Trigonal Rb2AuBr from first principles

Rb2AuBr was modelled from Rb2AuI (R3m) by replacing I by Br.

Method
The geometry is from HSE06 (VASP, 450 eV cutoff) under symmetry constraints. Single-point runs followed with PBEsol+D3(BJ)+SOC (GPAW). Values from r2SCAN (VASP) and the machine-learned potential PET-OMat-S follow a separate relaxation.

Computing times, on virtual CPUs of a shared Intel Xeon server
Method | k-points | One run
HSE06 (VASP) | 4×4×4 | not given
r2SCAN (VASP) | 7×7×7 | not given
PBEsol+D3(BJ)+SOC (GPAW) | 7×7×7 | 6.6 min on 2 CPUs
r2SCAN+D3(BJ) (GPAW) | 7×7×7 | 17 min on 2 CPUs
mTASK (VASP) | 7×7×7 | not given
sX-LDA (VASP) | 4×4×4 | not given
PET-OMat-S | n/a | under 1 s on 1 CPU
One run is the wall time to compute the 4-atom cell from scratch, at fixed geometry with those k-points, plus any analysis of its bands, orbitals and charges, which differs between methods. Semilocal runs correct the energies, forces and stresses of HSE06 (VASP) for a coarse k-mesh, and a single run's time leaves them out.

The formation energy's elemental references include the Br2 molecule. The HSE06 k-mesh is coarse, which can put its gap about 0.05 eV off.

Structure
The crystal is trigonal (R3m). Its primitive cell in extended XYZ format, in Å:
4
Lattice="-2.4277 4.2049 0 2.4277 4.2049 0 -2.4277 -1.4016 -8.587" pbc="T T T"
Rb -2.428 4.205 -0.134
Rb -2.428 4.205 -4.363
Br 0 2.803 -2.259
Au -2.428 1.402 -6.531

Stability
At 0 K, PBEsol in the program VASP finds no imaginary vibration at the zone centre.

Properties
Property | Method and value
Band gap (eV) | HSE06 gives 3.12, r2SCAN gives 3.04, PBEsol+D3(BJ)+SOC gives 2.54
Formation energy (eV/atom) | HSE06 gives −1.042, r2SCAN gives −1.150, PET-OMat-S gives −1.049
Volume per atom (Å³) | HSE06 gives 43.83, r2SCAN gives 41.82, PET-OMat-S gives 44.19
Bulk modulus (GPa) | PET-OMat-S gives 10
Harmonic-mean electron mass (m_e) | r2SCAN gives 0.412
Harmonic-mean hole mass (m_e) | r2SCAN gives 3.05
Shear modulus (GPa) | PET-OMat-S gives 5
Debye temperature from elasticity (K) | PET-OMat-S gives 106

In HSE06 the gap is indirect; the conduction edge is mainly Au p and Rb s. mTASK in the program VASP disagrees on the band gap, giving 5.40 eV.